Trigonal ZnSnBr6 from first principles

The starting structure is that of FeCl3 (R-3), with Fe replaced by equal parts of Zn and Sn and Cl replaced by Br in one ordered arrangement.

Structure relaxed by PBE+D3(BJ) in the program VASP. Also run on that structure: the hybrid HSE06@PBE (GPAW). Relaxed separately: the machine-learned potential PET-OMAD-S+D3(BJ).

Computing times, on virtual CPUs of a shared server
Method | k-points | One run
PBE+D3(BJ) (VASP) | 5×5×5 | not given
HSE06@PBE (GPAW) | 3×3×3 | 3 min on 2 CPUs
PET-OMAD-S+D3(BJ) | n/a | under 1 s on 1 CPU
One run is the wall time to compute the 8-atom cell from scratch, at fixed geometry with those k-points, plus any analysis of its bands, orbitals and charges, which differs between methods.

The HSE06@PBE k-mesh misses a band edge, which was reached by a step of 0.12 eV along the PBE+D3(BJ) bands. The formation energy's elemental references include the Br2 molecule.

data_ZnSnBr6
_symmetry_space_group_name_H-M 'R3'
_symmetry_Int_Tables_number 146
_cell_length_a 6.587
_cell_length_b 6.587
_cell_length_c 18.771
_cell_angle_alpha 90
_cell_angle_beta 90
_cell_angle_gamma 120
loop_
_atom_site_label
_atom_site_fract_x
_atom_site_fract_y
_atom_site_fract_z
Zn1 0 0 0.6662
Br1 0.6537 0.0032 0.0812
Br2 0.0131 0.3342 0.2523
Sn1 0 0 0.3336

At 0 K, PBE+D3(BJ) finds no imaginary vibration at the zone centre.

Property | PBE+D3(BJ) | HSE06@PBE | PET-OMAD-S+D3(BJ)
Band gap (eV) | 1.85 | 2.89 | n/a
Formation energy (eV/atom) | −0.944 | n/a | −0.985
Volume per atom (Å³) | 29.39 | n/a | 26.93
Mean static permittivity | 8.8 | n/a | n/a
Bulk modulus (GPa) | 15 | n/a | 19

In PBE+D3(BJ) the gap is indirect; the valence edge is mainly Br p; the conduction edge is mainly Br p and Sn s.